Relaxed structures: SnSSe

The amount of Sb in SnSSe was varied, by putting it in place of one Sn atom (next to 6 Se) in cells of 24 and 12 atoms. In each cell the atoms and the lattice relaxed.

SnSSe (P3m1), relaxed in vdW-DF-cx (SIESTA):
{"group": "P3m1", "cell": {"a": 3.789, "c": 11.672}, "sites": [["S", "1a", 0, 0, 0.2475], ["S", "1b", "1/3", "2/3", 0.5004], ["Se", "1b", "1/3", "2/3", 0.0165], ["Se", "1c", "2/3", "1/3", 0.7362], ["Sn", "1a", 0, 0, 0.8759], ["Sn", "1c", "2/3", "1/3", 0.3736]]}

Sb substituting for Sn (next to 6 Se) in SnSSe (P3m1), 12.5% Sb, relaxed in PBE+D3(BJ) (VASP):
{"group": "P3m1", "cell": {"a": 7.504, "c": 11.876}, "sites": [["S", "1a", 0, 0, 0.2506], ["S", "1c", "2/3", "1/3", 0.4949], ["S", "3d", 0.0002, 0.5001, 0.2503], ["S", "3d", 0.167, 0.3339, 0.4954], ["Sb", "1a", 0, 0, 0.8769], ["Se", "1b", "1/3", "2/3", 0.7412], ["Se", "1c", "2/3", "1/3", 0.0136], ["Se", "3d", 0.1691, 0.3383, 0.0157], ["Se", "3d", 0.3382, 0.1691, 0.7387], ["Sn", "1b", "1/3", "2/3", 0.3726], ["Sn", "3d", 0.0001, 0.5, 0.8772], ["Sn", "3d", 0.3332, 0.1666, 0.3728]]}

Sb substituting for Sn (next to 6 Se) in SnSSe (P3m1), 12.5% Sb, relaxed in vdW-DF-cx (SIESTA):
{"group": "P3m1", "cell": {"a": 7.583, "c": 11.683}, "sites": [["S", "1a", 0, 0, 0.2466], ["S", "1c", "2/3", "1/3", 0.4987], ["S", "3d", 0.0001, 0.5, 0.2463], ["S", "3d", 0.167, 0.3341, 0.4992], ["Sb", "1a", 0, 0, 0.877], ["Se", "1b", "1/3", "2/3", 0.7378], ["Se", "1c", "2/3", "1/3", 0.0175], ["Se", "3d", 0.1696, 0.3392, 0.0198], ["Se", "3d", 0.3387, 0.1694, 0.735], ["Sn", "1b", "1/3", "2/3", 0.3722], ["Sn", "3d", 0.0001, 0.5, 0.8772], ["Sn", "3d", 0.333, 0.1665, 0.3726]]}

Sb substituting for Sn (next to 6 Se) in SnSSe (P3m1), 25% Sb, relaxed in PBE+D3(BJ) (VASP):
12
Lattice="1.875 -3.2476 0 -3.75 0 0 0 0 -23.8713" pbc="T T T"
Sn 0 0 -22.382
Se 0 -2.165 -20.762
S -1.875 -1.083 -17.907
Sn 0 -2.165 -16.455
S 0 0 -15
Se -1.875 -1.083 -12.176
Sb 0 0 -10.471
Se 0 -2.165 -8.764
S -1.875 -1.083 -5.859
Sn 0 -2.165 -4.4
S 0 0 -2.949
Se -1.875 -1.083 -0.135

Sb substituting for Sn (next to 6 Se) in SnSSe (P3m1), 25% Sb, relaxed in vdW-DF-cx (SIESTA):
12
Lattice="1.8938 -3.2801 0 -3.7876 0 0 0 0 -23.4909" pbc="T T T"
Sn 0 0 -22.039
Se 0 -2.187 -20.408
S -1.894 -1.093 -17.68
Sn 0 -2.187 -16.202
S 0 0 -14.726
Se -1.894 -1.093 -12.024
Sb 0 0 -10.283
Se 0 -2.187 -8.544
S -1.894 -1.093 -5.806
Sn 0 -2.187 -4.322
S 0 0 -2.848
Se -1.894 -1.093 -0.192
